Cu2NiSiO4 (P2/m)

Cu2NiSiO4 was built from Cu2NiSnO4 (P2/m) by replacing Sn by Si.

The DFT code relaxed the cell in r2SCAN, with the DFT code's soft PAW datasets, plane waves to 500 eV, Gaussian smearing of 0.1 eV. A copy was also relaxed with the hybrid HSE06 and PBEsol.

Computing times, on virtual CPUs of a shared AMD EPYC server
Method | k-points | One run
r2SCAN | 7×11×6 | 2.2 min on 1 CPU
PBEsol | 7×11×6 | 68 s on 1 CPU
r2SCAN (second run) | 7×11×6 | 74 s on 1 CPU
HSE06 | 7×10×6 | 68 s on 8 CPUs
PBEsol+DMFT (w2dynamics) | 12×8×6 | not given
One run is the wall time to compute the 8-atom cell from scratch, at fixed geometry with those k-points, plus any analysis of its bands, orbitals and charges, which differs between methods. DMFT's k-points and times are for primitive cells, which can have fewer atoms, and one run covers its bands and all the iterations of its loop.

Bulk Cu2NiSiO4 was computed with parallel spins. At its relaxed geometry under PBEsol, the lower of two antiparallel starts ends within 15 meV per magnetic atom, so the true order is left open.

The crystal is monoclinic (P2/m). Its primitive cell in JSON:
{"lattice_angstrom": [[5.0877, 0.0, -0.067], [0.0, 2.7998, 0.0], [-1.7899, 0.0, 5.6294]], "species": ["O", "O", "O", "O", "Ni", "Cu", "Cu", "Si"], "fractional": [[0.1508, 0.0, 0.3287], [0.8492, 0.0, 0.6713], [0.4219, 0.5, 0.6705], [0.5781, 0.5, 0.3295], [0.0, 0.5, 0.5], [0.0, 0.0, 0.0], [0.5, 0.5, 0.0], [0.5, 0.0, 0.5]]}

Band gap (eV): r2SCAN gives 1.66, HSE06 gives 3.00, PBEsol gives 0.69
Formation energy (eV/atom): r2SCAN gives −1.546, HSE06 gives −1.586, PBEsol gives −1.340
Spin moment per atom (μB): r2SCAN gives 0.25, HSE06 gives 0.25, PBEsol gives 0.25
Volume per atom (Å³): r2SCAN gives 9.98, HSE06 gives 10.07, PBEsol gives 9.90
Bulk modulus (GPa): PBEsol gives 187

Dynamical mean-field theory (PBEsol+DMFT in w2dynamics; U = 8.9 eV and J = 0.93 eV on Ni d; a static U of 8 eV on O p) describes the paramagnet at 600 K. Such results depend on U and J, and a gap is typically 0.6 eV off. The paramagnet is an insulator, whose states are 2% Ni d just below the gap and 0% just above. It has a gap of about 2.1 eV and unscreened d moments of up to 1.9 μB.

At 0 K, r2SCAN finds no imaginary vibration at the zone centre.